Relaxed structures: Cu15In4

The amount of Pt in Cu15In4 was varied, by putting it in place of one Cu atom (site 2 of 6) in cells of 38 and 19 atoms. In each cell the atoms and the lattice relaxed.

Pt substituting for Cu (site 2 of 6) in Cu15In4 (P4/mmm), 3.33% Pt, relaxed in r2SCAN:
{"group": "I4mm", "cell": {"a": 5.434, "c": 35.717}, "sites": [["Cu", "2a", 0, 0, 0.0032], ["Cu", "2a", 0, 0, 0.199], ["Cu", "2a", 0, 0, 0.3022], ["Cu", "2a", 0, 0, 0.4118], ["Cu", "2a", 0, 0, 0.4953], ["Cu", "2a", 0, 0, 0.5932], ["Cu", "2a", 0, 0, 0.696], ["Cu", "2a", 0, 0, 0.8047], ["Cu", "2a", 0, 0, 0.9061], ["Cu", "8c", 0.2373, 0.2373, 0.5379], ["Cu", "8c", 0.2396, 0.2396, 0.9605], ["Cu", "8c", 0.2463, 0.2463, 0.3557], ["Cu", "8c", 0.2469, 0.2469, 0.7505], ["Cu", "8c", 0.2483, 0.2483, 0.1452], ["In", "4b", 0, 0.5, 0.0916], ["In", "4b", 0, 0.5, 0.198], ["In", "4b", 0, 0.5, 0.303], ["In", "4b", 0, 0.5, 0.4083], ["Pt", "2a", 0, 0, 0.0881]]}

Pt substituting for Cu (site 2 of 6) in Cu15In4 (P4/mmm), 3.33% Pt, relaxed in PBEsol:
{"group": "I4mm", "cell": {"a": 5.403, "c": 35.595}, "sites": [["Cu", "2a", 0, 0, 0.0025], ["Cu", "2a", 0, 0, 0.1988], ["Cu", "2a", 0, 0, 0.3024], ["Cu", "2a", 0, 0, 0.4111], ["Cu", "2a", 0, 0, 0.496], ["Cu", "2a", 0, 0, 0.5929], ["Cu", "2a", 0, 0, 0.6961], ["Cu", "2a", 0, 0, 0.8045], ["Cu", "2a", 0, 0, 0.9065], ["Cu", "8c", 0.2392, 0.2392, 0.538], ["Cu", "8c", 0.2414, 0.2414, 0.9604], ["Cu", "8c", 0.2469, 0.2469, 0.3557], ["Cu", "8c", 0.2473, 0.2473, 0.7504], ["Cu", "8c", 0.2488, 0.2488, 0.1452], ["In", "4b", 0, 0.5, 0.0916], ["In", "4b", 0, 0.5, 0.198], ["In", "4b", 0, 0.5, 0.3029], ["In", "4b", 0, 0.5, 0.4082], ["Pt", "2a", 0, 0, 0.0888]]}

Pt substituting for Cu (site 2 of 6) in Cu15In4 (P4/mmm), 6.67% Pt, relaxed in r2SCAN (doubtful: the k-mesh, or the interpolation on it, may be too coarse):
19
Lattice="3.8469 0 0 0 3.8469 0 0 0 17.9527" pbc="T T T"
Cu 1.923 0 1.335
Cu 0 1.923 1.335
In 0 0 3.279
Pt 1.923 1.923 3.275
Cu 1.923 0 5.243
Cu 0 1.923 5.243
In 0 0 7.131
Cu 1.923 1.923 7.073
Cu 1.923 0 9.006
Cu 0 1.923 9.006
In 0 0 10.886
Cu 1.923 1.923 10.918
Cu 1.923 0 12.777
Cu 0 1.923 12.777
In 0 0 14.656
Cu 1.923 1.923 14.672
Cu 1.923 0 16.508
Cu 0 1.923 16.508
Cu 1.923 1.923 17.899

Pt substituting for Cu (site 2 of 6) in Cu15In4 (P4/mmm), 6.67% Pt, relaxed in PBEsol (doubtful: the k-mesh, or the interpolation on it, may be too coarse):
19
Lattice="3.8301 0 0 0 3.8301 0 0 0 17.8406" pbc="T T T"
Cu 1.915 0 1.333
Cu 0 1.915 1.333
In 0 0 3.259
Pt 1.915 1.915 3.261
Cu 1.915 0 5.21
Cu 0 1.915 5.21
Cu 1.915 1.915 7.025
In 0 0 7.086
Cu 1.915 0 8.948
Cu 0 1.915 8.948
In 0 0 10.816
Cu 1.915 1.915 10.848
Cu 1.915 0 12.695
Cu 0 1.915 12.695
In 0 0 14.563
Cu 1.915 1.915 14.575
Cu 1.915 0 16.404
Cu 0 1.915 16.404
Cu 1.915 1.915 17.79

Pt substituting for Cu (site 2 of 6) in Cu15In4 (P4/mmm), 6.67% Pt, relaxed in HISS (doubtful: the k-mesh, or the interpolation on it, may be too coarse):
19
Lattice="3.8344 0 0 0 3.8344 0 0 0 18.5635" pbc="T T T"
Cu 1.917 0 1.448
Cu 0 1.917 1.448
In 0 0 3.447
Pt 1.917 1.917 3.395
Cu 1.917 0 5.429
Cu 0 1.917 5.429
Cu 1.917 1.917 7.324
In 0 0 7.383
Cu 1.917 0 9.308
Cu 0 1.917 9.308
In 0 0 11.236
Cu 1.917 1.917 11.262
Cu 1.917 0 13.182
Cu 0 1.917 13.182
In 0 0 15.106
Cu 1.917 1.917 15.155
Cu 1.917 0 17.033
Cu 0 1.917 17.033
Cu 1.917 1.917 18.527

Pt substituting for Cu (site 2 of 6) in Cu15In4 (P4/mmm), 6.67% Pt, relaxed in HSE06 (doubtful: the k-mesh, or the interpolation on it, may be too coarse):
19
Lattice="3.8533 0 0 0 3.8533 0 0 0 18.5129" pbc="T T T"
Cu 1.927 0 1.43
Cu 0 1.927 1.43
In 0 0 3.421
Pt 1.927 1.927 3.385
Cu 1.927 0 5.405
Cu 0 1.927 5.405
Cu 1.927 1.927 7.294
In 0 0 7.355
Cu 1.927 0 9.28
Cu 0 1.927 9.28
In 0 0 11.21
Cu 1.927 1.927 11.236
Cu 1.927 0 13.155
Cu 0 1.927 13.155
In 0 0 15.082
Cu 1.927 1.927 15.122
Cu 1.927 0 17.003
Cu 0 1.927 17.003
Cu 1.927 1.927 18.478
